Relaxed structures: B2NP

In B2NP, one B atom in 32 (4-fold site) was replaced by Al or Si. All runs used one cell of 64 atoms, in which the atoms and the lattice relaxed.

B2NP (Pmn21), relaxed in r2SCAN+D3(BJ):
{"group": "Pmn2_1", "cell": {"a": 2.87, "b": 5.052, "c": 4.727}, "sites": [["B", "2a", 0, 0.637, 0.0246], ["B", "2a", 0, 0.9347, 0.4752], ["N", "2a", 0, 0.9363, 0.1186], ["P", "2a", 0, 0.5763, 0.6316]]}

Si substituting for B (4-fold site) in B2NP (Pmn21), 1 in 32, relaxed in r2SCAN:
64
Lattice="-5.7888 -5.1166 -4.7557 5.7888 5.1189 -4.7582 5.7888 -5.1166 -4.7557" pbc="T T T"
N 4.328 -5.464 -12.45
B 2.909 -4.773 -11.777
B 5.789 -4.798 -11.74
P 1.579 -7.157 -10.179
N 2.923 -4.761 -10.076
N 5.789 -4.786 -10.06
P 1.468 -2.188 -10.14
P 4.342 -2.145 -10.123
P 7.236 -2.145 -10.123
B 2.91 -3.253 -9.633
B 5.789 -3.246 -9.619
B 4.346 -5.452 -9.396
B 1.467 -5.406 -9.375
B 1.517 -0.402 -9.382
B 10.06 -0.402 -9.382
B 4.353 -0.318 -9.396
B 7.224 -0.318 -9.396
P 0 -2.95 -7.757
P 2.896 -2.956 -7.766
N 4.346 -5.463 -7.708
N -1.453 -5.441 -7.696
N 1.453 -5.441 -7.696
P 5.789 -2.945 -7.737
N 1.46 -0.348 -7.695
N 4.34 -0.313 -7.716
N 7.238 -0.313 -7.716
P 0 -8.069 -7.635
B 4.326 -1.832 -7.286
B 7.252 -1.832 -7.286
B -1.46 -6.961 -7.238
B 1.46 -6.961 -7.238
B -1.449 -1.876 -7.244
B 1.449 -1.876 -7.244
B 5.789 -4.849 -7.07
B -2.906 -4.78 -7.014
B 0 -4.767 -7.009
B 2.906 -4.78 -7.014
B 2.88 0.344 -7.022
B 5.789 0.344 -7.021
N 5.789 -4.992 -5.387
P -1.431 -2.168 -5.374
P 1.431 -2.168 -5.374
P 4.21 -2.041 -5.423
P 4.321 2.929 -5.384
N -2.899 -4.782 -5.319
N 0 -4.772 -5.32
N 2.899 -4.782 -5.319
N 5.789 0.348 -5.317
N 2.866 0.356 -5.321
Si 5.789 -3.315 -4.962
B -2.873 -3.253 -4.868
B 0 -3.252 -4.864
B 2.873 -3.253 -4.868
B 2.879 1.863 -4.877
B 5.789 1.875 -4.872
B 1.443 -0.335 -4.64
B 4.322 -0.289 -4.619
P 0 -2.954 -2.996
P -2.902 -2.95 -3.002
P 2.902 -2.95 -3.002
N 1.443 -0.347 -2.952
P 2.893 2.161 -3.01
B -1.452 -1.871 -2.494
B 1.452 -1.871 -2.494

Si substituting for B (4-fold site) in B2NP (Pmn21), 1 in 32, relaxed in PBEsol:
64
Lattice="-5.7479 -5.1129 -4.7275 5.7479 5.1138 -4.7285 5.7479 -5.1129 -4.7275" pbc="T T T"
N 4.303 -5.452 -12.375
B 2.886 -4.777 -11.703
B 5.748 -4.81 -11.671
P 1.581 -7.148 -10.121
P 1.456 -2.19 -10.079
P 4.311 -2.147 -10.058
P 7.185 -2.147 -10.058
N 2.9 -4.769 -10.016
N 5.748 -4.797 -9.999
B 2.889 -3.268 -9.58
B 5.748 -3.265 -9.567
B 1.454 -5.391 -9.317
B 4.315 -5.445 -9.335
B 1.495 -0.396 -9.323
B 10.001 -0.396 -9.323
B 4.32 -0.313 -9.337
B 7.176 -0.313 -9.337
N 4.314 -5.449 -7.661
P 2.874 -2.954 -7.718
P 0 -2.948 -7.707
P 5.748 -2.938 -7.691
N 4.308 -0.302 -7.668
N 7.188 -0.302 -7.668
P 0 -8.062 -7.572
N -1.441 -5.426 -7.65
N 1.441 -5.426 -7.65
N 1.445 -0.339 -7.648
B 4.294 -1.817 -7.253
B 7.202 -1.817 -7.253
B -1.45 -6.938 -7.199
B 1.45 -6.938 -7.199
B -1.439 -1.859 -7.204
B 1.439 -1.859 -7.204
B 5.748 -4.851 -7.018
B -2.885 -4.784 -6.969
B 0 -4.771 -6.964
B 2.885 -4.784 -6.969
B 2.862 0.335 -6.975
B 5.748 0.338 -6.974
N 5.748 -4.999 -5.351
P 4.167 -2.036 -5.393
P 4.292 2.923 -5.351
N -2.879 -4.791 -5.289
N 0 -4.781 -5.289
N 2.879 -4.791 -5.289
P -1.421 -2.171 -5.339
P 1.421 -2.171 -5.339
N 2.848 0.344 -5.289
N 5.748 0.336 -5.285
Si 5.748 -3.311 -4.927
B 2.859 1.845 -4.853
B -2.855 -3.272 -4.844
B 0 -3.269 -4.84
B 2.855 -3.272 -4.844
B 5.748 1.856 -4.846
B 1.433 -0.332 -4.608
B 4.294 -0.278 -4.589
P -2.883 -2.946 -2.983
P 0 -2.949 -2.977
P 2.883 -2.946 -2.983
P 2.874 2.159 -2.991
N 1.434 -0.336 -2.934
B -1.442 -1.854 -2.485
B 1.442 -1.854 -2.485

Si substituting for B (4-fold site) in B2NP (Pmn21), 1 in 32, relaxed in r2SCAN+D3(BJ):
64
Lattice="-5.7654 -5.1014 -4.7388 5.7654 5.1035 -4.741 5.7654 -5.1014 -4.7388" pbc="T T T"
N 4.312 -5.445 -12.406
B 2.897 -4.759 -11.735
B 5.765 -4.785 -11.699
P 1.574 -7.136 -10.143
P 1.462 -2.183 -10.104
P 4.324 -2.14 -10.086
P 7.207 -2.14 -10.086
N 5.765 -4.776 -10.024
N 2.911 -4.75 -10.041
B 2.899 -3.247 -9.599
B 5.765 -3.24 -9.584
B 4.328 -5.436 -9.362
B 4.335 -0.317 -9.362
B 7.196 -0.317 -9.362
B 1.459 -5.389 -9.341
B 1.509 -0.401 -9.348
B 10.022 -0.401 -9.348
N -1.447 -5.421 -7.669
N 1.447 -5.421 -7.669
N 4.328 -5.444 -7.681
P 0 -2.941 -7.729
P 2.884 -2.946 -7.738
P 5.765 -2.935 -7.708
N 1.453 -0.344 -7.667
N 4.322 -0.309 -7.688
N 7.209 -0.309 -7.688
P 0 -8.044 -7.607
B 4.308 -1.824 -7.261
B 7.223 -1.824 -7.261
B -1.454 -6.937 -7.212
B 1.454 -6.937 -7.212
B -1.443 -1.867 -7.218
B 1.443 -1.867 -7.218
B -2.894 -4.766 -6.989
B 0 -4.753 -6.984
B 2.894 -4.766 -6.989
B 5.765 -4.835 -7.044
B 2.869 0.342 -6.996
B 5.765 0.343 -6.995
N 5.765 -4.981 -5.367
P -1.425 -2.163 -5.354
P 1.425 -2.163 -5.354
P 4.191 -2.035 -5.404
P 4.304 2.919 -5.365
N -2.887 -4.771 -5.301
N 0 -4.762 -5.301
N 2.887 -4.771 -5.301
N 5.765 0.344 -5.298
N 2.854 0.352 -5.302
Si 5.765 -3.307 -4.944
B -2.862 -3.247 -4.851
B 2.862 -3.247 -4.851
B 2.867 1.855 -4.86
B 5.765 1.866 -4.854
B 0 -3.245 -4.847
B 1.437 -0.335 -4.624
B 4.306 -0.288 -4.602
P -2.89 -2.94 -2.991
P 0 -2.944 -2.985
P 2.89 -2.94 -2.991
P 2.882 2.155 -2.999
N 1.437 -0.342 -2.942
B -1.446 -1.863 -2.485
B 1.446 -1.863 -2.485
